Relaxed structures: Sc2Zr2O7

In Sc2Zr2O7, every Sc atom was replaced by Y or Lu. Each began in the structure of Sc2Zr2O7, and the atoms and the lattice relaxed within its symmetry.

Y2Zr2O7 (Fd-3m), relaxed in PBEsol:
{"group": "Fd-3m", "origin": 2, "cell": {"a": 10.431}, "sites": [["O", "8b", 0.125, 0.125, 0.625], ["O", "48f", 0.0911, 0.375, 0.375], ["Y", "16d", 0, 0, 0.5], ["Zr", "16c", 0, 0, 0]]}

Lu2Zr2O7 (Fd-3m), held on the lattice of Sc2Zr2O7, relaxed in PBEsol:
{"group": "Fd-3m", "origin": 2, "cell": {"a": 10.147}, "sites": [["Lu", "16d", 0, 0, 0.5], ["O", "8b", 0.125, 0.125, 0.625], ["O", "48f", 0.0962, 0.375, 0.375], ["Zr", "16c", 0, 0, 0]]}
